Relaxed structures: Rh2S3

The outermost plane of Rh on both faces of a (0001) film of Rh2S3 was replaced by Al, In or Ir. The film has 15 atoms in its cell. They relaxed, at the in-plane lattice that an earlier step gave it.

A (0001) film of Rh2S3, about 8 Å thick, relaxed in PBE (VASP) (doubtful):
15
Lattice="6.0062 0 0 -3.0031 5.2016 0 0 0 20.4026" pbc="T T F"
Rh 0 3.468 6.905
S 3.967 0.153 7.524
S 1.152 1.69 7.524
S 3.891 3.359 7.524
Rh 0 0 8.66
Rh 3.003 1.734 9.038
S 1.845 0 10.201
S -0.922 1.598 10.201
S 2.081 3.604 10.201
Rh 0 3.468 11.365
Rh 0 0 11.742
S 0.888 1.843 12.879
S -1.851 3.511 12.879
S 0.963 5.049 12.879
Rh 3.003 1.734 13.498

A (0001) film of Rh2S3, about 8 Å thick, with Al for the outermost Rh, relaxed in PBE (VASP):
15
Lattice="6.0062 0 0 -3.0031 5.2016 0 0 0 19.6046" pbc="T T F"
S 4.009 0.132 7.117
S 1.113 1.663 7.117
S 3.887 3.406 7.117
Al 0 3.468 7.997
Rh 0 0 8.346
Rh 3.003 1.734 8.552
S 1.94 0 9.802
S -0.97 1.68 9.802
S 2.033 3.522 9.802
Rh 0 3.468 11.053
Rh 0 0 11.258
Al 3.003 1.734 11.607
S 0.884 1.796 12.487
S -1.89 3.538 12.487
S 1.006 5.069 12.487

A (0001) film of Rh2S3, about 8 Å thick, with In for the outermost Rh, relaxed in PBE (VASP):
15
Lattice="6.0062 0 0 -3.0031 5.2016 0 0 0 19.6046" pbc="T T F"
S 4.161 0.362 6.991
S 1.236 1.417 6.991
S 3.612 3.423 6.991
In 0 3.468 7.485
Rh 0 0 8.345
Rh 3.003 1.734 8.515
S 1.975 0 9.802
S -0.987 1.71 9.802
S 2.016 3.491 9.802
Rh 0 3.468 11.09
Rh 0 0 11.26
In 3.003 1.734 12.12
S 0.609 1.779 12.613
S -1.768 3.785 12.613
S 1.158 4.84 12.613

A (0001) film of Rh2S3, about 8 Å thick, with Ir for the outermost Rh, relaxed in PBE (VASP):
15
Lattice="6.0062 0 0 -3.0031 5.2016 0 0 0 19.6046" pbc="T T F"
Ir 0 3.468 6.533
S 3.97 0.153 7.108
S 1.151 1.687 7.108
S 3.889 3.361 7.108
Rh 0 0 8.263
Rh 3.003 1.734 8.638
S 1.843 0 9.802
S -0.922 1.596 9.802
S 2.081 3.605 9.802
Rh 0 3.468 10.967
Rh 0 0 11.342
S 0.886 1.84 12.496
S -1.852 3.514 12.496
S 0.967 5.048 12.496
Ir 3.003 1.734 13.072
